Relaxed structures: Zr2CoNi3Si4

One point defect at a time was put into Zr2CoNi3Si4: Ni-on-Co antisite; Ni vacancy (4-fold site); Co-on-Zr antisite. The perfect cell has 40 atoms. Its lattice was held, and the atoms relaxed.

Zr2CoNi3Si4 (P-4m2), spin-polarized, relaxed in PBEsol:
{"group": "P-4m2", "cell": {"a": 3.753, "c": 9.436}, "sites": [["Co", "1a", 0, 0, 0], ["Ni", "1b", 0.5, 0.5, 0], ["Ni", "2g", 0, 0.5, 0.6316], ["Si", "1c", 0.5, 0.5, 0.5], ["Si", "1d", 0, 0, 0.5], ["Si", "2g", 0, 0.5, 0.8661], ["Zr", "2g", 0, 0.5, 0.2476]]}

Zr2CoNi3Si4 (P-4m2), spin-polarized, relaxed in r2SCAN (doubtful):
{"group": "P-4m2", "cell": {"a": 3.812, "c": 9.28}, "sites": [["Co", "1a", 0, 0, 0], ["Ni", "1b", 0.5, 0.5, 0], ["Ni", "2g", 0, 0.5, 0.6274], ["Si", "1c", 0.5, 0.5, 0.5], ["Si", "1d", 0, 0, 0.5], ["Si", "2g", 0, 0.5, 0.8671], ["Zr", "2g", 0, 0.5, 0.2488]]}

A neutral Ni-on-Co antisite in Zr2CoNi3Si4 (P-4m2), 40-atom cell, spin-polarized, relaxed in PBEsol:
{"group": "I-4m2", "cell": {"a": 7.506, "c": 18.872}, "sites": [["Co", "2b", 0, 0, 0.5], ["Co", "4f", 0, 0.5, 0.0002], ["Ni", "2a", 0, 0, 0], ["Ni", "8g", 0.2497, 0.2497, 0.5], ["Ni", "8i", 0, 0.2499, 0.8158], ["Ni", "8i", 0, 0.25, 0.3158], ["Si", "2c", 0, 0.5, 0.25], ["Si", "2d", 0, 0.5, 0.75], ["Si", "4e", 0, 0, 0.25], ["Si", "8h", 0.25, 0.25, 0.75], ["Si", "8i", 0, 0.2495, 0.4332], ["Si", "8i", 0, 0.2515, 0.9329], ["Zr", "8i", 0, 0.2498, 0.6236], ["Zr", "8i", 0, 0.251, 0.1243]]}

A neutral Ni-on-Co antisite in Zr2CoNi3Si4 (P-4m2), 40-atom cell, spin-polarized, relaxed in r2SCAN (doubtful):
{"group": "I-4m2", "cell": {"a": 7.623, "c": 18.559}, "sites": [["Co", "2a", 0, 0, 0], ["Co", "4f", 0, 0.5, 0.0001], ["Ni", "2b", 0, 0, 0.5], ["Ni", "8g", 0.2488, 0.2488, 0.5], ["Ni", "8i", 0, 0.2497, 0.3135], ["Ni", "8i", 0, 0.2501, 0.8135], ["Si", "2c", 0, 0.5, 0.25], ["Si", "2d", 0, 0.5, 0.75], ["Si", "4e", 0, 0, 0.2499], ["Si", "8h", 0.2499, 0.2501, 0.25], ["Si", "8i", 0, 0.2509, 0.9334], ["Si", "8i", 0, 0.2518, 0.4328], ["Zr", "8i", 0, 0.2499, 0.1249], ["Zr", "8i", 0, 0.2515, 0.6255]]}

A neutral Ni vacancy (4-fold site) in Zr2CoNi3Si4 (P-4m2), 40-atom cell, spin-polarized, relaxed in PBEsol:
{"group": "I-4m2", "cell": {"a": 7.506, "c": 18.872}, "sites": [["Co", "8g", 0.2438, 0.2438, 0.5], ["Ni", "2b", 0, 0, 0.5], ["Ni", "4f", 0, 0.5, 0.0003], ["Ni", "8i", 0, 0.2472, 0.6857], ["Ni", "8i", 0, 0.2527, 0.1801], ["Si", "2c", 0, 0.5, 0.25], ["Si", "2d", 0, 0.5, 0.75], ["Si", "4e", 0, 0, 0.2473], ["Si", "8h", 0.2464, 0.2536, 0.25], ["Si", "8i", 0, 0.2253, 0.0583], ["Si", "8i", 0, 0.2488, 0.5682], ["Zr", "8i", 0, 0.2512, 0.8765], ["Zr", "8i", 0, 0.2534, 0.379]]}

A neutral Ni vacancy (4-fold site) in Zr2CoNi3Si4 (P-4m2), 40-atom cell, spin-polarized, relaxed in r2SCAN (doubtful):
{"group": "I-4m2", "cell": {"a": 7.623, "c": 18.559}, "sites": [["Co", "8g", 0.244, 0.244, 0.5], ["Ni", "2b", 0, 0, 0.5], ["Ni", "4f", 0, 0.5, 0.5003], ["Ni", "8i", 0, 0.2481, 0.6875], ["Ni", "8i", 0, 0.2512, 0.1825], ["Si", "2c", 0, 0.5, 0.25], ["Si", "2d", 0, 0.5, 0.75], ["Si", "4e", 0, 0, 0.248], ["Si", "8h", 0.2467, 0.2533, 0.25], ["Si", "8i", 0, 0.2326, 0.0587], ["Si", "8i", 0, 0.2493, 0.5678], ["Zr", "8i", 0, 0.2502, 0.8764], ["Zr", "8i", 0, 0.2536, 0.3781]]}

A neutral Co-on-Zr antisite in Zr2CoNi3Si4 (P-4m2), 40-atom cell, spin-polarized, relaxed in PBEsol:
40
Lattice="0 7.5063 0 -7.5063 0 0 3.7531 3.7531 9.4359" pbc="T T T"
Co -3.753 3.748 0.064
Ni -5.634 5.63 0.054
Ni -1.872 5.63 0.054
Co -3.753 7.511 0.064
Si -5.673 3.715 1.272
Si -1.833 3.715 1.272
Si -5.673 7.545 1.272
Si -1.833 7.545 1.272
Co 0 1.877 1.941
Zr 0 5.63 2.348
Zr -3.753 1.877 2.355
Zr -3.753 5.63 2.357
Ni -5.691 3.697 3.473
Ni -1.815 3.697 3.473
Ni -5.691 7.563 3.473
Ni -1.815 7.563 3.473
Si -3.753 3.709 4.682
Si -1.829 5.63 4.687
Si 1.829 5.63 4.687
Si -3.753 7.55 4.682
Si 0 3.746 4.777
Si 0 7.514 4.777
Si -1.865 9.383 4.768
Si 1.865 9.383 4.768
Ni -3.753 5.63 5.839
Ni 0 5.63 6.01
Ni -3.753 9.383 5.998
Ni 0 9.383 6.046
Zr -1.865 3.74 7.099
Zr 1.865 3.74 7.099
Zr -1.865 7.52 7.099
Zr 1.865 7.52 7.099
Si -3.753 5.63 8.082
Si 0 5.63 8.215
Si -3.753 9.383 8.209
Si 0 9.383 8.244
Co -3.753 3.786 9.409
Ni -1.906 5.63 9.411
Ni 1.906 5.63 9.411
Co -3.753 7.474 9.409

A neutral Co-on-Zr antisite in Zr2CoNi3Si4 (P-4m2), 40-atom cell, spin-polarized, relaxed in r2SCAN (doubtful):
40
Lattice="0 7.6235 0 -7.6235 0 0 3.8117 3.8117 9.2797" pbc="T T T"
Co -3.812 3.803 0.043
Ni -5.725 5.718 0.045
Ni -1.898 5.718 0.045
Co -3.812 7.632 0.043
Si -5.738 3.786 1.243
Si -1.885 3.786 1.243
Si -5.738 7.649 1.243
Si -1.885 7.649 1.243
Co 0 1.906 1.848
Zr -3.812 1.906 2.338
Zr -3.812 5.718 2.314
Zr 0 5.718 2.334
Ni -5.755 3.776 3.456
Ni -1.869 3.776 3.456
Ni -5.755 7.659 3.456
Ni -1.869 7.659 3.456
Si -3.812 3.774 4.626
Si -1.869 5.718 4.625
Si 1.869 5.718 4.625
Si -3.812 7.661 4.626
Si 0 3.8 4.684
Si 0 7.635 4.684
Si -1.894 9.529 4.677
Si 1.894 9.529 4.677
Ni -3.812 5.718 5.733
Ni 0 5.718 5.858
Ni -3.812 9.529 5.859
Ni 0 9.529 5.906
Zr -1.895 3.798 6.978
Zr 1.895 3.798 6.978
Zr -1.895 7.637 6.978
Zr 1.895 7.637 6.978
Si -3.812 5.718 7.972
Si 0 5.718 8.069
Si -3.812 9.529 8.078
Si 0 9.529 8.112
Co -3.812 3.843 9.273
Ni -1.921 5.718 9.258
Ni 1.921 5.718 9.258
Co -3.812 7.592 9.273
